Relaxed structures: VMoSi

In VMoSi at 3 GPa, every V atom was replaced by Co, Ni, Ge or Pt. Each began in the structure of VMoSi, and the atoms and the lattice relaxed at 3 GPa within its symmetry.

CoMoSi (P-62m), at 3 GPa, relaxed in PBEsol (GPAW):
{"group": "P-62m", "cell": {"a": 7.006, "c": 2.633}, "sites": [["Co", "3g", 0, 0.6306, 0.5], ["Mo", "3f", 0, 0.3005, 0], ["Si", "1b", 0, 0, 0.5], ["Si", "2c", "1/3", "2/3", 0]]}

GeMoSi (P-62m), at 3 GPa, relaxed in PBEsol (GPAW):
{"group": "P-62m", "cell": {"a": 6.802, "c": 3.299}, "sites": [["Ge", "3g", 0, 0.6178, 0.5], ["Mo", "3f", 0, 0.2715, 0], ["Si", "1b", 0, 0, 0.5], ["Si", "2c", "1/3", "2/3", 0]]}

PtMoSi (P-62m), at 3 GPa, relaxed in PBEsol (GPAW):
{"group": "P-62m", "cell": {"a": 6.729, "c": 3.288}, "sites": [["Mo", "3f", 0, 0.2666, 0], ["Pt", "3g", 0, 0.6062, 0.5], ["Si", "1b", 0, 0, 0.5], ["Si", "2c", "1/3", "2/3", 0]]}
